Orthorhombic CoRuNi3Si10 from first principles

CoRuNi3Si10 was built from Co2Ni3Si10 (Immm; itself made from NiSi2 by substitution) by replacing 50% of the Co by Ru in an ordered pattern.

VASP relaxed the cell in r2SCAN, with PBE PAW potentials (Si, Co, Ni, Ru_pv), a 450 eV cutoff, Gaussian smearing of 0.1 eV. A copy was also relaxed with PBEsol (VASP) and the machine-learned potential PET-OMat-S.

Computing times, on virtual CPUs of a shared Intel Xeon server
Method | k-points | One run
r2SCAN (VASP) | 9×9×9 | not given
r2SCAN (GPAW) | 9×9×9 | 56 min on 8 CPUs
PBEsol (VASP) | 9×9×9 | not given
SCAN (VASP) | 9×9×9 | not given
PET-OMat-S | n/a | under 1 s on 1 CPU
One run is the wall time to compute the 15-atom cell from scratch, at fixed geometry with those k-points, plus any analysis of its bands, orbitals and charges, which differs between methods.

The properties listed below are for a state with no moment on Co or Ni. The density of states is a broadened average over interpolated bands, and can be 20% or more from the value at the Fermi level itself.

The crystal is orthorhombic, Imm2 (No. 44), with a = 3.790 Å, b = 5.454 Å, c = 19.120 Å. Its sites are Si 4d (0, 0.254, 0.2039), 4d (0, 0.228, 0.5992), 4d (0, 0.249, 0.9953), 4d (0, 0.259, 0.3998), 4d (0, 0.253, 0.8016); Ru 2a (0, 0, 0.1011); Co 2a (0, 0, 0.8964); Ni 2a (0, 0, 0.7044), 2a (0, 0, 0.4954), 2a (0, 0, 0.3032).

Property | r2SCAN | PBEsol | PET-OMat-S
Formation energy (eV/atom) | −0.399 | −0.501 | −0.390
Volume per atom (Å³) | 13.17 | 13.18 | 13.55
Bulk modulus (GPa) | n/a | n/a | 156
Density of states within 0.4 eV of E_F (states/eV per atom) | 0.21 | 0.23 | n/a

It has no band gap in r2SCAN. The tight-binding model GFN1-xTB disagrees on the volume per atom, giving 14.85 Å³.

At 0 K, PET-OMat-S finds no imaginary vibration in a supercell of 60 atoms.